Computed properties of AlY6Li (P-6m2)

This crystal was derived from MgY6Ag (P-6m2; itself made from La3Ag by substitution) by replacing Mg by Ca, then replacing Ag by Li, then replacing Ca by Al.

The geometry is from PBE (420 eV cutoff) under symmetry constraints. Values from the machine-learned potential PET-MAD-S 1.6 and r2SCAN follow a separate relaxation.

Computing times, on virtual CPUs of a shared Intel Xeon (Granite Rapids) server
Method | k-points | One run
PBE | 6×6×6 | 20 s on 1 CPU
r2SCAN | 6×6×6 | 36 s on 1 CPU
PET-MAD-S 1.6 | n/a | under 1 s on 1 CPU
One run is the wall time to compute the 8-atom cell from scratch, at fixed geometry with those k-points, plus any analysis of its bands, orbitals and charges, which differs between methods.

A machine-learned potential finds that this structure, once disturbed, distorts and gains at least 26 meV per atom. The density of states is a broadened average over interpolated bands, and can be 20% or more from the value at the Fermi level itself.

Property | PBE | PET-MAD-S 1.6 | r2SCAN
Formation energy (eV/atom) | −0.002 | −0.020 | −0.012
Volume per atom (Å³) | 28.36 | 27.80 | 28.52
Bulk modulus (GPa) | 40 | 39 | n/a
Density of states at E_F (states/eV per atom) | 1.37 | n/a | 1.18
Shear modulus (GPa) | 21 | 15 | n/a
Highest phonon at Γ (cm⁻¹) | 312 | 303 | n/a

It has no band gap in PBE, and the states at the Fermi level are mainly Y d.

At 0 K, PBE finds it unstable, with imaginary vibration at the zone centre (down to 54i cm⁻¹).

The crystal is hexagonal, P-6m2 (No. 187), with a = 6.962 Å, c = 5.405 Å. Its sites are Al 1e (2/3, 1/3, 0); Y 3k (0.3469, 0.1735, 1/2), 3j (0.1716, 0.3432, 0); Li 1d (1/3, 2/3, 1/2).